Computed properties of GaB4As5 (Cm)

GaB4As5 was built from GaAl4As5 (Cm; itself made from AlAs by substitution) by replacing Al by B.

How was it computed?
Our DFT code relaxed the cell in r2SCAN, with our DFT code's soft PAW datasets, plane waves to 500 eV, Gaussian smearing of 0.02 eV. A copy was also relaxed with PBEsol (VASP) and the machine-learned potential PET-OMAD-S.

Computing times, on virtual CPUs of a shared Intel Xeon (Granite Rapids) server
Method | k-points | One run
r2SCAN (our DFT code) | 6×6×6 | 1.8 min on 2 CPUs
r2SCAN (VASP) | 6×6×6 | not given
PBEsol (VASP) | 6×6×6 | not given
PET-OMAD-S | n/a | under 1 s on 1 CPU
One run is the wall time to compute the 10-atom cell from scratch, at fixed geometry with those k-points, plus any analysis of its bands, orbitals and charges, which differs between methods.

Where are the atoms?
{"space_group": "Cm (No. 8)", "abc_angstrom": [11.614, 3.491, 8.61], "angles": [90, 119.06, 90], "sites": [["B", "2a", 0.0055, 0, 0.005], ["B", "2a", 0.8069, 0, 0.2165], ["B", "2a", 0.5956, 0, 0.3822], ["B", "2a", 0.3923, 0, 0.594], ["Ga", "2a", 0.1981, 0, 0.7988], ["As", "2a", 0.8217, 0, 0.987], ["As", "2a", 0.6048, 0, 0.1449], ["As", "2a", 0.4043, 0, 0.3578], ["As", "2a", 0.1934, 0, 0.5189], ["As", "2a", 0.9775, 0, 0.7449]]}

What is known of its stability?
At 0 K, PET-OMAD-S finds no imaginary vibration in a supercell of 80 atoms.

What does the calculation predict?
Band gap (eV): r2SCAN gives 0.78, PBEsol gives 0.43
Formation energy (eV/atom): r2SCAN gives −0.070, PBEsol gives 0.014, PET-OMAD-S gives 0.008
Volume per atom (Å³): r2SCAN gives 15.26, PBEsol gives 15.16, PET-OMAD-S gives 15.11
Bulk modulus (GPa): PET-OMAD-S gives 115

In r2SCAN the gap is indirect; the valence edge is mainly As p.